Relaxed structures: TiFeO3

In TiFeO3, a fraction x of the Ti atoms was replaced by Sc. Every composition used one cell of 10 atoms with 2 of these sites, and the atoms and the lattice relaxed.

ScFeO3 (R32), spin-polarized, not the ground state, relaxed in PBE (VASP):
{"group": "R32", "cell": {"a": 5.245, "c": 14.203}, "sites": [["Fe", "6c", 0, 0, 0.1047], ["O", "9d", 0, 0.2953, 0], ["O", "9e", 0, 0.689, 0.5], ["Sc", "6c", 0, 0, 0.3942]]}
